Relaxed structures: Zr4N2O5

In Zr4N2O5, every Zr atom was replaced by Ti or Hf. Each began in the structure of Zr4N2O5, and the atoms and the lattice relaxed within its symmetry.

Zr4N2O5 (I4cm), relaxed in HSE06:
{"group": "I4cm", "cell": {"a": 10.173, "c": 10.052}, "sites": [["N", "8c", 0.1106, 0.3894, 0.3935], ["N", "8c", 0.1364, 0.3636, 0.1152], ["O", "8c", 0.122, 0.378, 0.6815], ["O", "16d", 0.1039, 0.1368, 0.6284], ["O", "16d", 0.1171, 0.149, 0.8828], ["Zr", "4a", 0, 0, 0.0024], ["Zr", "4b", 0, 0.5, 0.0369], ["Zr", "8c", 0.229, 0.271, 0.5253], ["Zr", "16d", 0.0295, 0.2444, 0.2528]]}

Zr4N2O5 (I4cm), relaxed in PBEsol:
{"group": "I4cm", "cell": {"a": 10.156, "c": 10.033}, "sites": [["N", "8c", 0.1103, 0.3897, 0.393], ["N", "8c", 0.1365, 0.3635, 0.1146], ["O", "8c", 0.122, 0.378, 0.6821], ["O", "16d", 0.1039, 0.1367, 0.6284], ["O", "16d", 0.1169, 0.1495, 0.8832], ["Zr", "4a", 0, 0, 0.0011], ["Zr", "4b", 0, 0.5, 0.0373], ["Zr", "8c", 0.2284, 0.2716, 0.5253], ["Zr", "16d", 0.0301, 0.244, 0.2528]]}

Zr4N2O5 (I4cm), relaxed in r2SCAN+D3(BJ)-ATM:
{"group": "I4cm", "cell": {"a": 10.191, "c": 10.069}, "sites": [["N", "8c", 0.1104, 0.3896, 0.3933], ["N", "8c", 0.1364, 0.3636, 0.1146], ["O", "8c", 0.1221, 0.3779, 0.6825], ["O", "16d", 0.1037, 0.1369, 0.6283], ["O", "16d", 0.1168, 0.1496, 0.883], ["Zr", "4a", 0, 0, 0.002], ["Zr", "4b", 0, 0.5, 0.0365], ["Zr", "8c", 0.229, 0.271, 0.5253], ["Zr", "16d", 0.0296, 0.2443, 0.2529]]}

Zr4N2O5 (I4cm), relaxed in HISS:
{"group": "I4cm", "cell": {"a": 10.153, "c": 10.033}, "sites": [["N", "8c", 0.1108, 0.3892, 0.3936], ["N", "8c", 0.1363, 0.3637, 0.1153], ["O", "8c", 0.1221, 0.3779, 0.6813], ["O", "16d", 0.1041, 0.1367, 0.6285], ["O", "16d", 0.117, 0.149, 0.8828], ["Zr", "4a", 0, 0, 0.0032], ["Zr", "4b", 0, 0.5, 0.0363], ["Zr", "8c", 0.2297, 0.2703, 0.5248], ["Zr", "16d", 0.0289, 0.2448, 0.2528]]}

Ti4N2O5 (I4cm), relaxed in PBEsol:
{"group": "I4cm", "cell": {"a": 9.492, "c": 9.385}, "sites": [["N", "8c", 0.1082, 0.3918, 0.3959], ["N", "8c", 0.1413, 0.3587, 0.1142], ["O", "8c", 0.1156, 0.3844, 0.6885], ["O", "16d", 0.0941, 0.145, 0.6236], ["O", "16d", 0.1156, 0.1539, 0.8807], ["Ti", "4a", 0, 0, 0.4962], ["Ti", "4b", 0, 0.5, 0.0474], ["Ti", "8c", 0.2215, 0.2785, 0.5283], ["Ti", "16d", 0.038, 0.2416, 0.2529]]}

Ti4N2O5 (I4cm), relaxed in r2SCAN:
{"group": "I4cm", "cell": {"a": 9.535, "c": 9.428}, "sites": [["N", "8c", 0.1084, 0.3916, 0.3968], ["N", "8c", 0.1414, 0.3586, 0.1153], ["O", "8c", 0.1155, 0.3845, 0.6883], ["O", "16d", 0.0935, 0.1455, 0.623], ["O", "16d", 0.1162, 0.1533, 0.8798], ["Ti", "4a", 0, 0, 0.4979], ["Ti", "4b", 0, 0.5, 0.0472], ["Ti", "8c", 0.2217, 0.2783, 0.5283], ["Ti", "16d", 0.0373, 0.2419, 0.2531]]}

Ti4N2O5 (I4cm), relaxed in r2SCAN+D3(BJ)-ATM:
{"group": "I4cm", "cell": {"a": 9.514, "c": 9.406}, "sites": [["N", "8c", 0.1083, 0.3917, 0.3966], ["N", "8c", 0.1413, 0.3587, 0.1149], ["O", "8c", 0.1156, 0.3844, 0.6886], ["O", "16d", 0.0937, 0.1453, 0.6232], ["O", "16d", 0.1161, 0.1537, 0.8801], ["Ti", "4a", 0, 0, 0.4977], ["Ti", "4b", 0, 0.5, 0.0468], ["Ti", "8c", 0.2218, 0.2782, 0.5282], ["Ti", "16d", 0.0373, 0.242, 0.2531]]}

Hf4N2O5 (I4cm), relaxed in PBEsol:
{"group": "I4cm", "cell": {"a": 10.093, "c": 9.971}, "sites": [["Hf", "4a", 0, 0, 0.0009], ["Hf", "4b", 0, 0.5, 0.0361], ["Hf", "8c", 0.2284, 0.2716, 0.5258], ["Hf", "16d", 0.0305, 0.2446, 0.2528], ["N", "8c", 0.1098, 0.3902, 0.3936], ["N", "8c", 0.1365, 0.3635, 0.1134], ["O", "8c", 0.1223, 0.3777, 0.6844], ["O", "16d", 0.1027, 0.1375, 0.628], ["O", "16d", 0.1165, 0.1504, 0.8829]]}

Hf4N2O5 (I4cm), relaxed in r2SCAN:
{"group": "I4cm", "cell": {"a": 10.127, "c": 10.008}, "sites": [["Hf", "4a", 0, 0, 0.0018], ["Hf", "4b", 0, 0.5, 0.0357], ["Hf", "8c", 0.2289, 0.2711, 0.5258], ["Hf", "16d", 0.0299, 0.2449, 0.2529], ["N", "8c", 0.11, 0.39, 0.3941], ["N", "8c", 0.1365, 0.3635, 0.1137], ["O", "8c", 0.1223, 0.3777, 0.6846], ["O", "16d", 0.1025, 0.1378, 0.6277], ["O", "16d", 0.1165, 0.1504, 0.8825]]}

Hf4N2O5 (I4cm), relaxed in r2SCAN+D3(BJ)-ATM:
{"group": "I4cm", "cell": {"a": 10.11, "c": 9.99}, "sites": [["Hf", "4a", 0, 0, 0.0016], ["Hf", "4b", 0, 0.5, 0.0356], ["Hf", "8c", 0.2289, 0.2711, 0.5257], ["Hf", "16d", 0.03, 0.2448, 0.2529], ["N", "8c", 0.11, 0.39, 0.3939], ["N", "8c", 0.1365, 0.3635, 0.1135], ["O", "8c", 0.1223, 0.3777, 0.6847], ["O", "16d", 0.1025, 0.1377, 0.6278], ["O", "16d", 0.1164, 0.1505, 0.8826]]}

Hf4N2O5 (I4cm), relaxed in HISS:
{"group": "I4cm", "cell": {"a": 10.104, "c": 9.985}, "sites": [["Hf", "4a", 0, 0, 0.0028], ["Hf", "4b", 0, 0.5, 0.0353], ["Hf", "8c", 0.2297, 0.2703, 0.5252], ["Hf", "16d", 0.0292, 0.2452, 0.2528], ["N", "8c", 0.1103, 0.3897, 0.3941], ["N", "8c", 0.1363, 0.3637, 0.1143], ["O", "8c", 0.1224, 0.3776, 0.6833], ["O", "16d", 0.1031, 0.1374, 0.6281], ["O", "16d", 0.1167, 0.1498, 0.8826]]}

Ti4N2O5 (I4cm), held on the lattice of Zr4N2O5, relaxed in HSE06:
{"group": "I4cm", "cell": {"a": 10.173, "c": 10.052}, "sites": [["N", "8c", 0.1047, 0.3953, 0.4434], ["N", "8c", 0.1465, 0.3535, 0.1504], ["O", "8c", 0.1173, 0.3827, 0.7025], ["O", "16d", 0.0889, 0.1474, 0.6113], ["O", "16d", 0.1076, 0.1314, 0.8559], ["Ti", "4a", 0, 0, 0.45], ["Ti", "4b", 0, 0.5, 0.0619], ["Ti", "8c", 0.1996, 0.3004, 0.5607], ["Ti", "16d", 0.0379, 0.2222, 0.2329]]}

Ti4N2O5 (I4cm), held on the lattice of Zr4N2O5, relaxed in PBEsol:
{"group": "I4cm", "cell": {"a": 10.156, "c": 10.033}, "sites": [["N", "8c", 0.1058, 0.3942, 0.4375], ["N", "8c", 0.1451, 0.3549, 0.1466], ["O", "8c", 0.1175, 0.3825, 0.7004], ["O", "16d", 0.09, 0.1464, 0.6128], ["O", "16d", 0.1085, 0.133, 0.8587], ["Ti", "4a", 0, 0, 0.4539], ["Ti", "4b", 0, 0.5, 0.0594], ["Ti", "8c", 0.2018, 0.2982, 0.5583], ["Ti", "16d", 0.0376, 0.2238, 0.2353]]}

Ti4N2O5 (I4cm), held on the lattice of Zr4N2O5, relaxed in r2SCAN:
{"group": "I4cm", "cell": {"a": 10.21, "c": 10.089}, "sites": [["N", "8c", 0.1053, 0.3947, 0.4398], ["N", "8c", 0.1462, 0.3538, 0.148], ["O", "8c", 0.1173, 0.3827, 0.7012], ["O", "16d", 0.0885, 0.148, 0.6122], ["O", "16d", 0.1089, 0.1317, 0.8578], ["Ti", "4a", 0, 0, 0.4523], ["Ti", "4b", 0, 0.5, 0.0593], ["Ti", "8c", 0.2008, 0.2992, 0.5591], ["Ti", "16d", 0.0372, 0.2239, 0.2346]]}

Ti4N2O5 (I4cm), held on the lattice of Zr4N2O5, relaxed in r2SCAN+D3(BJ)-ATM:
{"group": "I4cm", "cell": {"a": 10.191, "c": 10.069}, "sites": [["N", "8c", 0.1054, 0.3946, 0.4389], ["N", "8c", 0.1459, 0.3541, 0.1471], ["O", "8c", 0.1176, 0.3824, 0.7009], ["O", "16d", 0.0884, 0.148, 0.6124], ["O", "16d", 0.1093, 0.132, 0.8584], ["Ti", "4a", 0, 0, 0.4534], ["Ti", "4b", 0, 0.5, 0.0592], ["Ti", "8c", 0.2014, 0.2986, 0.5581], ["Ti", "16d", 0.0368, 0.2244, 0.2351]]}
